Monoclinic ZnLa2 from first principles

ZnLa2 was derived from MgLa2 (C2/c) by replacing Mg by Zn.

How was it computed?
We optimised the atoms and lattice with plane-wave PBEsol in our DFT code, keeping the symmetry.

Computing times, on virtual CPUs of a shared AMD EPYC server
Method | k-points | One run
PBEsol (our DFT code) | 7×7×6 | 52 s on 1 CPU
MS2 (VASP) | 7×7×6 | not given
HISS+SOC (our DFT code) | 6×6×5 | 3.6 min on 12 CPUs
HSE06 (our DFT code) | 6×6×5 | 56 s on 4 CPUs
One run is the wall time to compute the 6-atom cell from scratch, at fixed geometry with those k-points, plus any analysis of its bands, orbitals and charges, which differs between methods.

The plasma energy is the unscreened one, from the bands' slopes on the Fermi surface, which was sampled on a fine grid of its own, and not on the k-mesh. It is not the plasmon's energy, which is shifted by transitions between bands. Among metals that have been measured, Drude fits to optical data mostly come within 10% of such values for simple and noble metals. They are up to about 40% lower for transition metals and their compounds, and lower still for strongly correlated ones. The mean over directions is a root mean square. The product ρλ of resistivity and mean free path follows from the Fermi surface alone, which was sampled on a fine grid of its own, and not on the k-mesh. It assumes one mean free path λ for all electrons, and gives neither ρ nor λ by itself. The smaller it is, the less resistivity a thin film's or wire's surfaces add. As a guide to real films it is rough: among metals that have been measured, fits to resistivity against thickness match it for some, and are larger for most, at times tenfold. The mean over directions is a harmonic one.

Where are the atoms?
The crystal is monoclinic (C2/c). Its primitive cell in extended XYZ format, in Å:
6
Lattice="4.8819 -3.2707 -0.219 4.8819 3.2707 -0.219 -3.4666 0 5.3272" pbc="T T T"
Zn 4.015 0.261 1.113
Zn 2.282 -0.261 3.776
La 0.93 0.902 1.012
La 5.367 -0.902 3.877
La 7.101 0.902 1.213
La -0.804 -0.902 3.676

What is known of its stability?
At 0 K, PBEsol finds an imaginary vibration in a supercell of 48 atoms, which may only come from too few k-points.

What does the calculation predict?
Property | PBEsol
Formation energy (eV/atom) | −0.120
Volume per atom (Å³) | 27.53
Drude plasma energy (mean over directions), in eV | 3.74
Resistivity times mean free path, ρλ (mean over directions), in 10⁻¹⁶ Ω m² | 13.5

It has no band gap in PBEsol, and the states at the Fermi level are mainly La d. It has none in HISS+SOC or HSE06 either. The machine-learned potential SevenNet-l3i5 has no result, as it relaxes the crystal to another structure.